Relaxed structures: MgLaCuZn

Films of MgLaCuZn with (110) faces were cut to different thicknesses. Each has the bulk's composition, and bare surfaces. The in-plane lattice was held at the bulk's, and all atoms relaxed.

MgLaCuZn (F-43m), relaxed in r2SCAN+D4+SOC:
{"group": "F-43m", "cell": {"a": 6.936}, "sites": [["Cu", "4c", 0.25, 0.25, 0.25], ["La", "4a", 0, 0, 0], ["Mg", "4b", 0, 0, 0.5], ["Zn", "4d", 0.25, 0.25, 0.75]]}

The (110) surface of MgLaCuZn (F-43m), 4.9 Å film, relaxed in r2SCAN:
8
Lattice="6.9612 0 0 0 4.9223 0 0 0 15.4329" pbc="T T F"
La 3.455 2.461 6.273
Zn 1.408 0 6.471
Cu 5.625 0 6.804
Mg 6.915 2.461 6.969
Mg 3.434 0 8.463
Cu 2.145 2.461 8.629
Zn 4.889 2.461 8.962
La 6.935 0 9.16

The (110) surface of MgLaCuZn (F-43m), 4.9 Å film, relaxed in PBEsol:
8
Lattice="6.8813 0 0 0 4.8658 0 0 0 15.4329" pbc="T T F"
La 3.434 2.433 6.302
Zn 1.418 0 6.486
Cu 5.512 0 6.805
Mg 6.839 2.433 6.912
Mg 3.398 0 8.521
Cu 2.071 2.433 8.628
Zn 4.859 2.433 8.947
La 6.875 0 9.131

The (110) surface of MgLaCuZn (F-43m), 4.9 Å film, relaxed in r2SCAN+D4+SOC:
8
Lattice="6.9355 0 0 0 4.9041 0 0 0 15.4329" pbc="T T F"
La 3.444 2.452 6.254
Zn 1.401 0 6.479
Cu 5.603 0 6.812
Mg 6.89 2.452 6.968
Mg 3.422 0 8.465
Cu 2.135 2.452 8.62
Zn 4.869 2.452 8.954
La 6.912 0 9.179

The (110) surface of MgLaCuZn (F-43m), 7.3 Å film, relaxed in r2SCAN:
12
Lattice="6.9612 0 0 0 4.9223 0 0 0 17.8658" pbc="T T F"
Zn 1.357 0 6.195
La 3.434 2.461 6.399
Mg 6.93 2.461 6.701
Cu 5.434 0 6.763
La 0.203 0 8.933
Mg 3.578 0 8.933
Cu 2.098 2.461 8.933
Zn 5.059 2.461 8.933
Cu 5.434 0 11.103
Mg 6.93 2.461 11.165
La 3.434 2.461 11.467
Zn 1.357 0 11.671

The (110) surface of MgLaCuZn (F-43m), 7.3 Å film, relaxed in PBEsol:
12
Lattice="6.8813 0 0 0 4.8658 0 0 0 17.8658" pbc="T T F"
Zn 1.507 0 6.347
La 3.43 2.433 6.412
Mg 6.873 2.433 6.711
Cu 5.26 0 6.801
La 0.118 0 8.933
Mg 3.453 0 8.933
Cu 2.033 2.433 8.933
Zn 4.985 2.433 8.933
Cu 5.26 0 11.065
Mg 6.873 2.433 11.155
Zn 1.507 0 11.519
La 3.43 2.433 11.454

The (110) surface of MgLaCuZn (F-43m), 7.3 Å film, relaxed in r2SCAN+D4+SOC:
12
Lattice="6.9355 0 0 0 4.9041 0 0 0 17.8658" pbc="T T F"
Zn 1.367 0 6.209
La 3.426 2.452 6.391
Mg 6.907 2.452 6.705
Cu 5.404 0 6.77
La 0.195 0 8.933
Mg 3.555 0 8.933
Cu 2.09 2.452 8.933
Zn 5.034 2.452 8.933
Cu 5.404 0 11.095
Mg 6.907 2.452 11.161
La 3.426 2.452 11.475
Zn 1.367 0 11.657

The (110) surface of MgLaCuZn (F-43m), 9.7 Å film, relaxed in r2SCAN:
16
Lattice="6.9612 0 0 0 4.9223 0 0 0 20.2987" pbc="T T F"
La 3.508 2.461 6.201
Zn 1.73 0 6.55
Mg 0.035 2.461 6.674
Cu 5.179 0 6.843
Cu 1.974 2.461 8.62
Zn 5.066 2.461 8.719
Mg 3.409 0 8.906
La 6.945 0 9.016
La 3.464 2.461 11.282
Mg 6.89 2.461 11.392
Zn 1.585 0 11.58
Cu 5.454 0 11.679
Cu 1.698 2.461 13.456
Mg 3.515 0 13.625
Zn 5.211 2.461 13.749
La 0.027 0 14.097

The (110) surface of MgLaCuZn (F-43m), 9.7 Å film, relaxed in PBEsol:
16
Lattice="6.8813 0 0 0 4.8658 0 0 0 20.2987" pbc="T T F"
La 3.474 2.433 6.253
Zn 1.757 0 6.625
Mg 0.031 2.433 6.691
Cu 5.071 0 6.876
Cu 1.939 2.433 8.668
Zn 5.007 2.433 8.749
Mg 3.38 0 8.977
La 6.866 0 9.012
La 3.425 2.433 11.287
Mg 6.821 2.433 11.321
Zn 1.566 0 11.55
Cu 5.38 0 11.631
Cu 1.63 2.433 13.422
Mg 3.472 0 13.608
Zn 5.198 2.433 13.673
La 0.033 0 14.046

The (110) surface of MgLaCuZn (F-43m), 9.7 Å film, relaxed in r2SCAN+D4+SOC:
16
Lattice="6.9355 0 0 0 4.9041 0 0 0 20.2987" pbc="T T F"
La 3.496 2.452 6.202
Zn 1.717 0 6.556
Mg 0.034 2.452 6.677
Cu 5.167 0 6.849
Cu 1.966 2.452 8.627
Zn 5.045 2.452 8.721
Mg 3.397 0 8.909
La 6.92 0 9.021
La 3.452 2.452 11.277
Mg 6.865 2.452 11.389
Zn 1.578 0 11.578
Cu 5.433 0 11.671
Cu 1.699 2.452 13.45
Mg 3.501 0 13.622
Zn 5.185 2.452 13.742
La 0.028 0 14.097

The (110) surface of MgLaCuZn (F-43m), 12.2 Å film, relaxed in r2SCAN:
20
Lattice="6.9612 0 0 0 4.9223 0 0 0 22.7316" pbc="T T F"
La 3.519 2.461 6.187
Zn 1.697 0 6.521
Mg 0.028 2.461 6.689
Cu 5.244 0 6.777
Cu 2.022 2.461 8.626
Zn 5.03 2.461 8.767
Mg 3.446 0 8.855
La 6.952 0 8.984
Zn 1.796 0 11.366
Cu 5.111 0 11.366
La 3.44 2.461 11.366
Mg 6.871 2.461 11.366
La 6.952 0 13.748
Mg 3.446 0 13.877
Zn 5.03 2.461 13.965
Cu 2.022 2.461 14.106
Cu 5.244 0 15.954
Mg 0.028 2.461 16.042
Zn 1.697 0 16.211
La 3.519 2.461 16.545

The (110) surface of MgLaCuZn (F-43m), 12.2 Å film, relaxed in PBEsol:
20
Lattice="6.8813 0 0 0 4.8658 0 0 0 22.7316" pbc="T T F"
La 3.478 2.433 6.265
Zn 1.686 0 6.576
Mg 0.021 2.433 6.715
Cu 5.165 0 6.817
Cu 1.972 2.433 8.69
Zn 4.987 2.433 8.808
Mg 3.41 0 8.9
La 6.876 0 9.005
Zn 1.772 0 11.366
Cu 5.072 0 11.366
La 3.409 2.433 11.366
Mg 6.81 2.433 11.366
La 6.876 0 13.727
Mg 3.41 0 13.832
Zn 4.987 2.433 13.924
Cu 1.972 2.433 14.041
Cu 5.165 0 15.914
Mg 0.021 2.433 16.016
Zn 1.686 0 16.156
La 3.478 2.433 16.467
